Crystal record: In2Al2SSe3 (Pm)

In2Al2SSe3 was modelled from In2Ga2SSe3 (Pm; itself made from InSe by substitution) by replacing Ga by Al.

Method
r2SCAN+D3(BJ): meta-GGA DFT (VASP), gave the structure
HSE06+D3(BJ): hybrid DFT (VASP), relaxed for itself
rev-vdW-DF2: plane-wave DFT (VASP), relaxed for itself

Computing times, on virtual CPUs of a shared Intel Xeon server
Method | k-points | One run
r2SCAN+D3(BJ) (VASP) | 4×6×3 | not given
r2SCAN+D3(BJ) (GPAW) | 4×6×3 | 4.6 min on 4 CPUs
rev-vdW-DF2 (VASP) | 4×6×3 | not given
mTASK (VASP) | 4×6×3 | not given
r2SCAN+D3(BJ) (GPAW, second run) | 4×6×3 | 5.6 min on 2 CPUs
DD-r2SCANH (VASP) | 2×4×2 | not given
HSE06+D3(BJ) (VASP) | 3×4×2 | not given
One run is the wall time to compute the 8-atom cell from scratch, at fixed geometry with those k-points, plus any analysis of its bands, orbitals and charges, which differs between methods. One run of DD-r2SCANH (VASP) leaves out the run for its permittivity. Semilocal runs correct the energies, forces and stresses of HSE06+D3(BJ) (VASP) for a coarse k-mesh, and a single run's time leaves them out.

The formation energy's elemental references include the S8 molecule. HSE06+D3(BJ) (VASP): In tests on layered crystals, this functional made a layer's own lattice about 1% too small, and put the layers about 3% too close. The HSE06+D3(BJ) k-mesh is coarse, which can put its gap about 0.05 eV off.

Structure
data_In2Al2SSe3
_symmetry_space_group_name_H-M 'Pm'
_symmetry_Int_Tables_number 6
_cell_length_a 6.628
_cell_length_b 3.799
_cell_length_c 8.596
_cell_angle_alpha 90
_cell_angle_beta 104.79
_cell_angle_gamma 90
loop_
_atom_site_label
_atom_site_fract_x
_atom_site_fract_y
_atom_site_fract_z
S1 0.1207 0.5 0.8773
Al1 0.9921 0 0.9725
Al2 0.6118 0.5 0.3588
Se1 0.6226 0 0.857
Se2 0.8236 0 0.4727
Se3 0.3247 0.5 0.4772
In1 0.1053 0 0.2948
In2 0.5146 0.5 0.0358

Properties
Property | r2SCAN+D3(BJ) | HSE06+D3(BJ) | rev-vdW-DF2
Band gap (eV) | 1.57 | 1.74 | 1.10
Formation energy (eV/atom) | −0.800 | −0.752 | −0.676
Volume per atom (Å³) | 26.16 | 24.91 | 26.39
Bulk modulus (GPa) | 29 | n/a | 27
Harmonic-mean electron mass (m_e) | n/a | n/a | 0.239

In r2SCAN+D3(BJ) the gap is nearly direct. mTASK in the program VASP disagrees on the harmonic-mean electron mass, giving 0.429 m_e. The hybrid DD-r2SCANH in the program VASP disagrees on the band gap, giving 2.22 eV.

Stability
At 0 K, rev-vdW-DF2 finds no imaginary vibration at the zone centre.